Relaxed structures: Mo4Co3

One point defect at a time was put into Mo4Co3: Mo-on-Co antisite; Co-on-Mo antisite (14-fold site); C interstitial. The perfect cell has 28 atoms. Its lattice was held, and the atoms relaxed.

Mo4Co3 (Cmmm), relaxed in r2SCAN:
{"group": "Cmmm", "cell": {"a": 4.728, "b": 8.19, "c": 4.739}, "sites": [["Co", "2c", 0, 0.5, 0.5], ["Co", "4f", 0.25, 0.25, 0.5], ["Mo", "4i", 0, 0.3333, 0], ["Mo", "4k", 0, 0, 0.2445]]}

Mo4Co3 (Cmmm), relaxed in PBEsol:
{"group": "Cmmm", "cell": {"a": 4.706, "b": 8.151, "c": 4.717}, "sites": [["Co", "2c", 0, 0.5, 0.5], ["Co", "4f", 0.25, 0.25, 0.5], ["Mo", "4i", 0, 0.3333, 0], ["Mo", "4k", 0, 0, 0.2446]]}

Mo4Co3 (started in Cmmm), relaxed in r2SCAN+rVV10:
{"group": "P6/mmm", "cell": {"a": 4.717, "c": 4.728}, "sites": [["Co", "3g", 0, 0.5, 0.5], ["Mo", "2c", "1/3", "2/3", 0], ["Mo", "2e", 0, 0, 0.2446]]}

A neutral Mo-on-Co antisite in Mo4Co3 (Cmmm), 28-atom cell, relaxed in r2SCAN:
{"group": "Fmmm", "cell": {"a": 9.457, "b": 9.479, "c": 16.379}, "sites": [["Co", "4b", 0, 0, 0.5], ["Co", "8d", 0.25, 0, 0.25], ["Co", "16n", 0.1251, 0, 0.3743], ["Co", "16n", 0.1263, 0, 0.1271], ["Mo", "4a", 0, 0, 0], ["Mo", "16j", 0.25, 0.25, 0.1663], ["Mo", "16m", 0, 0.1274, 0.2496], ["Mo", "16m", 0, 0.2414, 0.415], ["Mo", "16o", 0.2423, 0.1283, 0.5]]}

A neutral Mo-on-Co antisite in Mo4Co3 (Cmmm), 28-atom cell, relaxed in PBEsol:
{"group": "Fmmm", "cell": {"a": 9.411, "b": 9.434, "c": 16.301}, "sites": [["Co", "4b", 0, 0, 0.5], ["Co", "8d", 0.25, 0, 0.25], ["Co", "16n", 0.125, 0, 0.3743], ["Co", "16n", 0.1263, 0, 0.1271], ["Mo", "4a", 0, 0, 0], ["Mo", "16j", 0.25, 0.25, 0.1664], ["Mo", "16m", 0, 0.1274, 0.2496], ["Mo", "16m", 0, 0.2414, 0.4151], ["Mo", "16o", 0.2425, 0.1283, 0.5]]}

A neutral Mo-on-Co antisite in Mo4Co3 (Cmmm), 28-atom cell, relaxed in r2SCAN+rVV10:
{"group": "Fmmm", "cell": {"a": 9.433, "b": 9.456, "c": 16.339}, "sites": [["Co", "4b", 0, 0, 0.5], ["Co", "8d", 0.25, 0, 0.25], ["Co", "16n", 0.1251, 0, 0.3743], ["Co", "16n", 0.1263, 0, 0.1271], ["Mo", "4a", 0, 0, 0], ["Mo", "16j", 0.25, 0.25, 0.1663], ["Mo", "16m", 0, 0.1273, 0.2496], ["Mo", "16m", 0, 0.2415, 0.415], ["Mo", "16o", 0.2423, 0.1283, 0.5]]}

A neutral Co-on-Mo antisite (14-fold site) in Mo4Co3 (Cmmm), 28-atom cell, spin-polarized, relaxed in r2SCAN:
{"group": "Fmm2", "cell": {"a": 9.457, "b": 16.379, "c": 9.479}, "sites": [["Co", "4a", 0, 0, 0.8739], ["Co", "8c", 0, 0.25, 0.7477], ["Co", "8d", 0.2466, 0, 0.7542], ["Co", "16e", 0.1233, 0.1234, 0.7512], ["Co", "16e", 0.1252, 0.1248, 0.2508], ["Mo", "4a", 0, 0, 0.118], ["Mo", "4a", 0, 0, 0.3773], ["Mo", "4a", 0, 0, 0.6218], ["Mo", "8b", 0.25, 0.25, 0.1187], ["Mo", "8b", 0.25, 0.25, 0.3763], ["Mo", "8c", 0, 0.1641, 0.9994], ["Mo", "8c", 0, 0.1658, 0.4984], ["Mo", "16e", 0.2456, 0.0817, 0.0029]]}

A neutral Co-on-Mo antisite (14-fold site) in Mo4Co3 (Cmmm), 28-atom cell, spin-polarized, relaxed in PBEsol:
{"group": "Fmm2", "cell": {"a": 9.411, "b": 16.301, "c": 9.434}, "sites": [["Co", "4a", 0, 0, 0.8859], ["Co", "8c", 0, 0.2499, 0.7491], ["Co", "8d", 0.248, 0, 0.248], ["Co", "16e", 0.1247, 0.1248, 0.2495], ["Co", "16e", 0.1254, 0.1246, 0.7493], ["Mo", "4a", 0, 0, 0.1254], ["Mo", "4a", 0, 0, 0.3838], ["Mo", "4a", 0, 0, 0.6349], ["Mo", "8b", 0.25, 0.25, 0.1241], ["Mo", "8b", 0.25, 0.25, 0.379], ["Mo", "8c", 0, 0.1644, 0.9967], ["Mo", "8c", 0, 0.1662, 0.4986], ["Mo", "16e", 0.2479, 0.0821, 0.9959]]}

A neutral Co-on-Mo antisite (14-fold site) in Mo4Co3 (Cmmm), 28-atom cell, spin-polarized, relaxed in r2SCAN+rVV10:
{"group": "Fmm2", "cell": {"a": 9.433, "b": 16.339, "c": 9.456}, "sites": [["Co", "4a", 0, 0, 0.8742], ["Co", "8c", 0, 0.2499, 0.7474], ["Co", "8d", 0.2466, 0, 0.7543], ["Co", "16e", 0.1233, 0.1234, 0.7512], ["Co", "16e", 0.1252, 0.1248, 0.2508], ["Mo", "4a", 0, 0, 0.1181], ["Mo", "4a", 0, 0, 0.3772], ["Mo", "4a", 0, 0, 0.6223], ["Mo", "8b", 0.25, 0.25, 0.1189], ["Mo", "8b", 0.25, 0.25, 0.3762], ["Mo", "8c", 0, 0.1642, 0.9994], ["Mo", "8c", 0, 0.1658, 0.4982], ["Mo", "16e", 0.2457, 0.0818, 0.003]]}

A neutral C interstitial in Mo4Co3 (Cmmm), 28-atom cell, relaxed in r2SCAN:
29
Lattice="-4.7283 0 -4.7393 4.7283 0 -4.7393 4.7283 -8.1897 0" pbc="T T T"
Mo 2.359 -3.982 -8.287
Mo 0.016 -0.046 -8.275
Co 2.4 -8.182 -7.146
Co 3.537 -6.153 -7.073
Co -1.17 -2.033 -7.056
Co 3.558 -2.033 -7.051
Co 4.722 -4.054 -7.02
Co 1.197 -2.027 -7.046
Co 2.394 -0.012 -7.02
Mo 4.748 -8.146 -5.869
Mo 2.279 -4.214 -5.868
C 1.194 -6.128 -5.799
Mo 7.141 -6.841 -4.852
Mo 4.704 -5.414 -4.852
Mo 0.016 -2.707 -4.779
Mo -2.357 -1.359 -4.779
Mo 4.717 -2.693 -4.658
Mo 2.399 -1.373 -4.658
Mo 2.489 -6.881 -4.48
Mo -0.101 -5.375 -4.48
Mo 2.372 -4.019 -3.536
Mo 0.029 -0.084 -3.547
Co 5.922 -6.128 -2.841
Co 1.194 -6.128 -2.351
Co 4.717 -4.073 -2.406
Co 3.58 -6.102 -2.334
Co 1.191 -2.039 -2.306
Mo 4.837 -8.042 -1.128
Mo 2.368 -4.109 -1.13

A neutral C interstitial in Mo4Co3 (Cmmm), 28-atom cell, relaxed in PBEsol:
29
Lattice="-4.7057 0 -4.717 4.7057 0 -4.717 4.7057 -8.1506 0" pbc="T T T"
Mo 2.352 -3.96 -8.248
Mo 0.018 -0.044 -8.238
Co 2.386 -8.141 -7.106
Co 3.518 -6.123 -7.035
Co 4.701 -4.035 -6.988
Co -1.165 -2.023 -7.027
Co 1.192 -2.018 -7.009
Co 3.541 -2.023 -7.009
Co 2.382 -0.012 -6.988
Mo 4.723 -8.108 -5.843
C 1.188 -6.098 -5.78
Mo 2.265 -4.197 -5.842
Mo 7.107 -6.812 -4.832
Mo 4.681 -5.385 -4.832
Mo 0.017 -2.693 -4.757
Mo -2.346 -1.354 -4.757
Mo 4.697 -2.682 -4.632
Mo 2.385 -1.365 -4.632
Mo 2.478 -6.847 -4.46
Mo -0.101 -5.35 -4.46
Mo 2.359 -4.002 -3.521
Mo 0.024 -0.087 -3.531
Co 5.894 -6.098 -2.839
Co 4.696 -4.056 -2.389
Co 1.188 -6.098 -2.338
Co 3.564 -6.074 -2.318
Co 1.185 -2.028 -2.292
Mo 4.817 -8 -1.125
Mo 2.36 -4.089 -1.126

A neutral C interstitial in Mo4Co3 (Cmmm), 28-atom cell, relaxed in r2SCAN+rVV10:
29
Lattice="-4.7166 0 -4.7278 4.7166 0 -4.7278 4.7166 -8.1694 0" pbc="T T T"
Mo 2.353 -3.972 -8.267
Mo 0.016 -0.045 -8.255
Co 2.393 -8.161 -7.125
Co 3.526 -6.137 -7.055
Co 4.711 -4.044 -7.005
Co -1.167 -2.028 -7.038
Co 1.194 -2.022 -7.028
Co 3.549 -2.028 -7.031
Co 2.388 -0.012 -7.005
Mo 4.736 -8.126 -5.856
Mo 2.275 -4.2 -5.854
C 1.191 -6.113 -5.79
Mo 7.123 -6.825 -4.84
Mo 4.692 -5.4 -4.84
Mo 0.016 -2.7 -4.764
Mo -2.35 -1.356 -4.764
Mo 4.706 -2.687 -4.648
Mo 2.393 -1.369 -4.648
Mo 2.483 -6.863 -4.47
Mo -0.101 -5.362 -4.47
Mo 2.366 -4.011 -3.528
Mo 0.029 -0.084 -3.539
Co 5.908 -6.113 -2.838
Co 4.706 -4.064 -2.397
Co 1.191 -6.113 -2.345
Co 3.572 -6.088 -2.327
Co 1.188 -2.034 -2.3
Mo 4.823 -8.026 -1.127
Mo 2.363 -4.099 -1.128
